Crystal record: Fe2CoMn (P4/mmm)

Fe2CoMn was built from Fe2CoNi (P4/mmm; itself made from CoFe by substitution) by replacing Ni by Mn.

Structure relaxed by PBEsol in the program Quantum ESPRESSO. Also run on that structure: rVV10 (VASP).

Computing times, on virtual CPUs of a shared Intel Xeon (Granite Rapids) server
Method | k-points | One run
PBEsol (Quantum ESPRESSO) | 13×13×7 | 86 s on 6 CPUs
rVV10 (VASP) | 13×13×7 | not given
One run is the wall time to compute the 4-atom cell from scratch, at fixed geometry with those k-points, plus any analysis of its bands, orbitals and charges, which differs between methods.

The density of states is a broadened average over interpolated bands, and can be 20% or more from the value at the Fermi level itself. The formation energy's elemental references include antiferromagnetic fcc Mn. The Fermi velocity is from interpolated bands, which at times puts it 10 to 20% too low. Bulk Fe2CoMn was computed with parallel spins. At its relaxed geometry under PBEsol, one antiparallel start ends about 330 meV per magnetic atom higher, and no other order was tried.

The crystal is tetragonal (P4/mmm). Its primitive cell in POSCAR format:
Fe2CoMn
1.0
2.7705 0 0
0 2.7705 0
0 0 5.6416
Fe Co Mn
2 1 1
Direct
0 0 0.7513
0 0 0.2487
0.5 0.5 0.5
0.5 0.5 0

Property | PBEsol | rVV10
Formation energy (eV/atom) | 0.058 | n/a
Spin moment per atom (μB) | 1.88 | 1.79
Volume per atom (Å³) | 10.83 | n/a
Density of states at E_F (states/eV per atom) | 0.98 | 1.24
Mean Fermi velocity (10⁵ m/s) | 2.1 | 2.1

It has no band gap in PBEsol, and the states at the Fermi level are mainly Mn d and Fe d. In VASP, PBEsol gives a density of states at E_F of 1.09 states/eV per atom. The machine-learned potential SevenNet-l3i5 has no result, as it relaxes the parent to another structure.

In PBEsol it is unstable against its elements.